Relaxed structures: NbPtSi

Superlattices of NbPtSi and NbIrSi were built with (010) interfaces. Each has n planes of Pt and then n of Ir, and n was varied. Each stands free: its atoms and lattice relaxed, so the two kinds of layer share one in-plane lattice. The two pure crystals are given unstrained, in the same structure.

NbPtSi (Pnma), relaxed in r2SCAN:
{"group": "Pnma", "cell": {"a": 6.465, "b": 3.818, "c": 7.385}, "sites": [["Nb", "4c", 0.0266, 0.25, 0.8363], ["Pt", "4c", 0.1515, 0.25, 0.4344], ["Si", "4c", 0.2298, 0.75, 0.6264]]}

NbPtSi (Pnma), relaxed in PBEsol:
{"group": "Pnma", "cell": {"a": 6.404, "b": 3.816, "c": 7.354}, "sites": [["Nb", "4c", 0.0271, 0.25, 0.8341], ["Pt", "4c", 0.1515, 0.25, 0.4352], ["Si", "4c", 0.232, 0.75, 0.626]]}

NbPtSi (Pnma), relaxed in r2SCAN+rVV10+SOC:
{"group": "Pnma", "cell": {"a": 6.44, "b": 3.81, "c": 7.361}, "sites": [["Nb", "4c", 0.0269, 0.25, 0.8356], ["Pt", "4c", 0.1512, 0.25, 0.4348], ["Si", "4c", 0.2305, 0.75, 0.6264]]}

NbPtSi (Pnma), relaxed in HSE06:
{"group": "Pnma", "cell": {"a": 6.46, "b": 3.795, "c": 7.361}, "sites": [["Nb", "4c", 0.027, 0.25, 0.8377], ["Pt", "4c", 0.151, 0.25, 0.4358], ["Si", "4c", 0.2302, 0.75, 0.6278]]}

NbPtSi (Pnma), relaxed in HSE12:
{"group": "Pnma", "cell": {"a": 6.46, "b": 3.785, "c": 7.35}, "sites": [["Nb", "4c", 0.0272, 0.25, 0.8382], ["Pt", "4c", 0.1507, 0.25, 0.4363], ["Si", "4c", 0.2302, 0.75, 0.6283]]}

Nb2IrPtSi2 (Pmc21), 1 + 1 superlattice, relaxed in PBEsol:
{"group": "Pmc2_1", "cell": {"a": 3.785, "b": 7.309, "c": 6.408}, "sites": [["Ir", "2b", 0.5, 0.1906, 0.855], ["Nb", "2a", 0, 0.0809, 0.5265], ["Nb", "2b", 0.5, 0.4191, 0.472], ["Pt", "2a", 0, 0.3142, 0.1494], ["Si", "2a", 0, 0.3723, 0.7647], ["Si", "2b", 0.5, 0.1188, 0.2324]]}

Nb2IrPtSi2 (Pmc21), 1 + 1 superlattice, relaxed in r2SCAN+rVV10+SOC:
{"group": "Pmc2_1", "cell": {"a": 3.78, "b": 7.321, "c": 6.436}, "sites": [["Ir", "2b", 0.5, 0.1897, 0.8555], ["Nb", "2a", 0, 0.082, 0.5261], ["Nb", "2b", 0.5, 0.4179, 0.4722], ["Pt", "2a", 0, 0.315, 0.1489], ["Si", "2a", 0, 0.3724, 0.766], ["Si", "2b", 0.5, 0.1187, 0.2312]]}

Nb2IrPtSi2 (Pmc21), 1 + 1 superlattice, relaxed in HSE06:
{"group": "Pmc2_1", "cell": {"a": 3.767, "b": 7.311, "c": 6.446}, "sites": [["Ir", "2b", 0.5, 0.1907, 0.8561], ["Nb", "2a", 0, 0.0833, 0.526], ["Nb", "2b", 0.5, 0.4164, 0.4722], ["Pt", "2a", 0, 0.3144, 0.1487], ["Si", "2a", 0, 0.3727, 0.7659], ["Si", "2b", 0.5, 0.1175, 0.2312]]}

Nb2IrPtSi2 (Pmc21), 1 + 1 superlattice, relaxed in HSE12:
{"group": "Pmc2_1", "cell": {"a": 3.756, "b": 7.302, "c": 6.445}, "sites": [["Ir", "2b", 0.5, 0.1907, 0.8565], ["Nb", "2a", 0, 0.0839, 0.526], ["Nb", "2b", 0.5, 0.4159, 0.4722], ["Pt", "2a", 0, 0.3144, 0.1483], ["Si", "2a", 0, 0.3729, 0.766], ["Si", "2b", 0.5, 0.1171, 0.231]]}

Nb2IrPtSi2 (P21/c), 2 + 2 superlattice, relaxed in PBEsol:
{"group": "P2_1/c", "cell": {"a": 7.567, "b": 7.312, "c": 6.409, "beta": 90.08}, "sites": [["Ir", "4e", 0.3755, 0.5623, 0.1462], ["Nb", "4e", 0.1271, 0.6679, 0.474], ["Nb", "4e", 0.3773, 0.1704, 0.0279], ["Pt", "4e", 0.1258, 0.0625, 0.3509], ["Si", "4e", 0.1272, 0.1249, 0.735], ["Si", "4e", 0.3772, 0.6278, 0.7679]]}

Nb2IrPtSi2 (P21/c), 2 + 2 superlattice, relaxed in HSE06:
{"group": "P2_1/c", "cell": {"a": 7.531, "b": 7.315, "c": 6.447, "beta": 90.12}, "sites": [["Ir", "4e", 0.3758, 0.5632, 0.1452], ["Nb", "4e", 0.1266, 0.6652, 0.4745], ["Nb", "4e", 0.3765, 0.1681, 0.0273], ["Pt", "4e", 0.1261, 0.0621, 0.3518], ["Si", "4e", 0.1277, 0.1257, 0.7336], ["Si", "4e", 0.3778, 0.6286, 0.7692]]}

Nb2IrPtSi2 (P21/c), 2 + 2 superlattice, relaxed in HSE12:
{"group": "P2_1/c", "cell": {"a": 7.512, "b": 7.305, "c": 6.443, "beta": 90.13}, "sites": [["Ir", "4e", 0.3759, 0.5636, 0.145], ["Nb", "4e", 0.1263, 0.6646, 0.4746], ["Nb", "4e", 0.3758, 0.1677, 0.0273], ["Pt", "4e", 0.1261, 0.0618, 0.3526], ["Si", "4e", 0.1278, 0.126, 0.7334], ["Si", "4e", 0.378, 0.6287, 0.7692]]}

NbIrSi (Pnma), relaxed in r2SCAN:
{"group": "Pnma", "cell": {"a": 6.436, "b": 3.788, "c": 7.282}, "sites": [["Ir", "4c", 0.1453, 0.25, 0.436], ["Nb", "4c", 0.0236, 0.25, 0.828], ["Si", "4c", 0.2298, 0.75, 0.6242]]}

NbIrSi (Pnma), relaxed in r2SCAN+rVV10+SOC:
{"group": "Pnma", "cell": {"a": 6.419, "b": 3.779, "c": 7.268}, "sites": [["Ir", "4c", 0.1452, 0.25, 0.4363], ["Nb", "4c", 0.0239, 0.25, 0.8281], ["Si", "4c", 0.2301, 0.75, 0.6245]]}

NbIrSi (Pnma), relaxed in HSE06:
{"group": "Pnma", "cell": {"a": 6.42, "b": 3.772, "c": 7.248}, "sites": [["Ir", "4c", 0.1447, 0.25, 0.4362], ["Nb", "4c", 0.0232, 0.25, 0.8282], ["Si", "4c", 0.2298, 0.75, 0.6244]]}

NbIrSi (Pnma), relaxed in HSE12:
{"group": "Pnma", "cell": {"a": 6.414, "b": 3.765, "c": 7.236}, "sites": [["Ir", "4c", 0.1444, 0.25, 0.436], ["Nb", "4c", 0.0228, 0.25, 0.8284], ["Si", "4c", 0.2296, 0.75, 0.6244]]}
